Crystal record: Pd3Au2AgPb2 (Amm2)

This crystal was derived from Ni3Au2AgSn2 (Amm2; itself made from Ni3Sn by substitution) by replacing Sn by Bi, then replacing Bi by Pb, then replacing Ni by Pd.

r2SCAN: meta-GGA DFT (VASP), gave the structure
HSE06: hybrid DFT (VASP), at the r2SCAN geometry
PBEsol: plane-wave DFT (VASP), relaxed for itself
PET-OMat-S: machine-learned potential, relaxed for itself

Computing times, on virtual CPUs of a shared Intel Xeon server
Method | k-points | One run
r2SCAN (VASP) | 9×6×6 | not given
r2SCAN (GPAW) | 9×6×6 | 7.6 min on 8 CPUs
PBEsol (VASP) | 9×6×6 | not given
MS-B86bl (VASP) | 9×6×6 | not given
HSE06 (VASP) | 8×6×6 | not given
PET-OMat-S | n/a | under 1 s on 1 CPU
One run is the wall time to compute the 8-atom cell from scratch, at fixed geometry with those k-points, plus any analysis of its bands, orbitals and charges, which differs between methods. HSE06 (VASP) takes its exact exchange from every second k-point along each axis.

An atom moved by 1.1 Å as the cell relaxed, so its bonds may not be those that it was built with. The cell's proportions changed by 27% as it relaxed. HSE06 tends to make a metal's bands too wide and its moments too large, so a GGA is often nearer to measurement. The density of states is a broadened average over interpolated bands, and can be 20% or more from the value at the Fermi level itself.

data_Pd3Au2AgPb2
_symmetry_space_group_name_H-M 'Amm2'
_symmetry_Int_Tables_number 38
_cell_length_a 4.684
_cell_length_b 6.145
_cell_length_c 10.324
_cell_angle_alpha 90
_cell_angle_beta 90
_cell_angle_gamma 90
loop_
_atom_site_label
_atom_site_fract_x
_atom_site_fract_y
_atom_site_fract_z
Pd1 0.5 0 0.1602
Pd2 0.5 0.2484 0.4158
Ag1 0 0 0.8464
Pb1 0.5 0 0.6667
Pb2 0 0 0.3337
Au1 0 0.2378 0.0807

Formation energy (eV/atom): r2SCAN gives −0.109, PBEsol gives −0.092, PET-OMat-S gives −0.098
Volume per atom (Å³): r2SCAN gives 18.57, PBEsol gives 17.89, PET-OMat-S gives 19.14
Bulk modulus (GPa): PET-OMat-S gives 89
Density of states at E_F (states/eV per atom): r2SCAN gives 0.46, HSE06 gives 0.33, PBEsol gives 0.50

It has no band gap in r2SCAN. It has none in HSE06 either. The force field EAM has no result, as it relaxes the parent to another structure.

At 0 K, PET-OMat-S finds no imaginary vibration in a supercell of 64 atoms.